Relaxed structures: Hf4TaW3Si4

Biaxial strain was applied to Hf4TaW3Si4 in the (001) plane. Positive strain is tensile. The atoms and the rest of the lattice relaxed, so that the only stress is the imposed one.

Hf4TaW3Si4 (I-42m), relaxed in PBEsol:
{"group": "I-42m", "cell": {"a": 5.295, "c": 14.34}, "sites": [["Hf", "8i", 0.2492, 0.2492, 0.1793], ["Si", "8i", 0.2479, 0.2479, 0.3687], ["Ta", "2a", 0, 0, 0], ["W", "2b", 0, 0, 0.5], ["W", "4c", 0, 0.5, 0]]}

Hf4TaW3Si4 (I-42m), relaxed in HISS:
{"group": "I-42m", "cell": {"a": 5.311, "c": 14.374}, "sites": [["Hf", "8i", 0.2489, 0.2489, 0.1799], ["Si", "8i", 0.2479, 0.2479, 0.3704], ["Ta", "2a", 0, 0, 0], ["W", "2b", 0, 0, 0.5], ["W", "4c", 0, 0.5, 0]]}

Hf4TaW3Si4 (I-42m), relaxed in HSE06:
{"group": "I-42m", "cell": {"a": 5.322, "c": 14.419}, "sites": [["Hf", "8i", 0.2489, 0.2489, 0.1798], ["Si", "8i", 0.2478, 0.2478, 0.37], ["Ta", "2a", 0, 0, 0], ["W", "2b", 0, 0, 0.5], ["W", "4c", 0, 0.5, 0]]}

Hf4TaW3Si4 (I-42m), -0.75% biaxial strain in the (001) plane, relaxed in PBEsol:
{"group": "I-42m", "cell": {"a": 5.255, "c": 14.398}, "sites": [["Hf", "8i", 0.2492, 0.2492, 0.1798], ["Si", "8i", 0.2479, 0.2479, 0.3685], ["Ta", "2a", 0, 0, 0], ["W", "2b", 0, 0, 0.5], ["W", "4c", 0, 0.5, 0]]}

Hf4TaW3Si4 (I-42m), -0.75% biaxial strain in the (001) plane, relaxed in r2SCAN:
{"group": "I-42m", "cell": {"a": 5.282, "c": 14.472}, "sites": [["Hf", "8i", 0.249, 0.249, 0.1799], ["Si", "8i", 0.2479, 0.2479, 0.3691], ["Ta", "2a", 0, 0, 0], ["W", "2b", 0, 0, 0.5], ["W", "4c", 0, 0.5, 0]]}

Hf4TaW3Si4 (I-42m), -0.75% biaxial strain in the (001) plane, relaxed in HISS:
{"group": "I-42m", "cell": {"a": 5.271, "c": 14.428}, "sites": [["Hf", "8i", 0.2489, 0.2489, 0.1803], ["Si", "8i", 0.2479, 0.2479, 0.3702], ["Ta", "2a", 0, 0, 0], ["W", "2b", 0, 0, 0.5], ["W", "4c", 0, 0.5, 0]]}

Hf4TaW3Si4 (I-42m), -1.5% biaxial strain in the (001) plane, relaxed in PBEsol:
{"group": "I-42m", "cell": {"a": 5.215, "c": 14.456}, "sites": [["Hf", "8i", 0.2492, 0.2492, 0.1803], ["Si", "8i", 0.248, 0.248, 0.3683], ["Ta", "2a", 0, 0, 0], ["W", "2b", 0, 0, 0.5], ["W", "4c", 0, 0.5, 0]]}

Hf4TaW3Si4 (I-42m), -1.5% biaxial strain in the (001) plane, relaxed in r2SCAN:
{"group": "I-42m", "cell": {"a": 5.242, "c": 14.528}, "sites": [["Hf", "8i", 0.249, 0.249, 0.1804], ["Si", "8i", 0.2479, 0.2479, 0.3689], ["Ta", "2a", 0, 0, 0], ["W", "2b", 0, 0, 0.5], ["W", "4c", 0, 0.5, 0]]}

Hf4TaW3Si4 (I-42m), -1.5% biaxial strain in the (001) plane, relaxed in HISS:
{"group": "I-42m", "cell": {"a": 5.231, "c": 14.481}, "sites": [["Hf", "8i", 0.2489, 0.2489, 0.1806], ["Si", "8i", 0.248, 0.248, 0.37], ["Ta", "2a", 0, 0, 0], ["W", "2b", 0, 0, 0.5], ["W", "4c", 0, 0.5, 0]]}

Hf4TaW3Si4 (I-42m), -2.25% biaxial strain in the (001) plane, relaxed in PBEsol:
{"group": "I-42m", "cell": {"a": 5.175, "c": 14.512}, "sites": [["Hf", "8i", 0.2492, 0.2492, 0.1807], ["Si", "8i", 0.248, 0.248, 0.3681], ["Ta", "2a", 0, 0, 0], ["W", "2b", 0, 0, 0.5], ["W", "4c", 0, 0.5, 0]]}

Hf4TaW3Si4 (I-42m), -2.25% biaxial strain in the (001) plane, relaxed in r2SCAN:
{"group": "I-42m", "cell": {"a": 5.202, "c": 14.582}, "sites": [["Hf", "8i", 0.249, 0.249, 0.1808], ["Si", "8i", 0.248, 0.248, 0.3687], ["Ta", "2a", 0, 0, 0], ["W", "2b", 0, 0, 0.5], ["W", "4c", 0, 0.5, 0]]}

Hf4TaW3Si4 (I-42m), -2.25% biaxial strain in the (001) plane, relaxed in HISS:
{"group": "I-42m", "cell": {"a": 5.192, "c": 14.533}, "sites": [["Hf", "8i", 0.2489, 0.2489, 0.181], ["Si", "8i", 0.248, 0.248, 0.3698], ["Ta", "2a", 0, 0, 0], ["W", "2b", 0, 0, 0.5], ["W", "4c", 0, 0.5, 0]]}

Hf4TaW3Si4 (I-42m), -2.25% biaxial strain in the (001) plane, relaxed in HSE06:
{"group": "I-42m", "cell": {"a": 5.203, "c": 14.582}, "sites": [["Hf", "8i", 0.2489, 0.2489, 0.181], ["Si", "8i", 0.2479, 0.2479, 0.3693], ["Ta", "2a", 0, 0, 0], ["W", "2b", 0, 0, 0.5], ["W", "4c", 0, 0.5, 0]]}

Hf4TaW3Si4 (I-42m), -2.25% biaxial strain in the (001) plane, other dimensions held, relaxed in PBEsol:
{"group": "I-42m", "cell": {"a": 5.175, "c": 14.34}, "sites": [["Hf", "8i", 0.2492, 0.2492, 0.1804], ["Si", "8i", 0.248, 0.248, 0.3678], ["Ta", "2a", 0, 0, 0], ["W", "2b", 0, 0, 0.5], ["W", "4c", 0, 0.5, 0]]}

Hf4TaW3Si4 (I-42m), -2.25% biaxial strain in the (001) plane, other dimensions held, relaxed in r2SCAN:
{"group": "I-42m", "cell": {"a": 5.202, "c": 14.415}, "sites": [["Hf", "8i", 0.249, 0.249, 0.1805], ["Si", "8i", 0.2479, 0.2479, 0.3684], ["Ta", "2a", 0, 0, 0], ["W", "2b", 0, 0, 0.5], ["W", "4c", 0, 0.5, 0]]}

Hf4TaW3Si4 (I-42m), -2.25% biaxial strain in the (001) plane, other dimensions held, relaxed in HISS:
{"group": "I-42m", "cell": {"a": 5.192, "c": 14.374}, "sites": [["Hf", "8i", 0.2489, 0.2489, 0.1808], ["Si", "8i", 0.248, 0.248, 0.3695], ["Ta", "2a", 0, 0, 0], ["W", "2b", 0, 0, 0.5], ["W", "4c", 0, 0.5, 0]]}
